Relaxed structures: TaNbO5

One point defect at a time was put into TaNbO5: O vacancy (site 3 of 5); O vacancy (site 5 of 5); Ta vacancy. The perfect cell has 28 atoms. Its lattice was held, and the atoms relaxed.

A neutral O vacancy (site 3 of 5) in TaNbO5 (Pm), 28-atom cell, relaxed in PBE (VASP):
27
Lattice="0 -7.7613 0 2.0168 -3.8807 6.5734 -7.7334 3.8807 0.0222" pbc="T T T"
O -0.986 -3.881 0.832
O -4.824 -3.881 0.853
O -4.824 0 0.925
O -0.961 0 0.861
O -6.787 -1.938 1.321
O -6.787 1.938 1.321
O -2.905 -5.813 1.36
Ta -6.764 -3.881 1.395
Ta -2.892 -3.881 1.356
O -2.905 -1.949 1.36
Ta -6.748 0 1.364
Ta -2.875 0 1.397
O -2.806 -7.761 3.312
O 0.989 -7.761 3.276
O -2.886 -3.881 3.326
O -6.71 0 3.306
O 0.896 -9.684 5.231
Nb -2.854 -7.761 5.223
Nb 1.068 -7.761 5.204
O 0.896 -5.839 5.231
Nb -2.795 -3.881 5.196
Nb 1.019 -3.881 5.178
O -2.663 -5.838 5.273
O -2.663 -1.923 5.273
O -4.784 -7.761 5.714
O -4.722 -3.881 5.747
O -0.883 -3.881 5.768
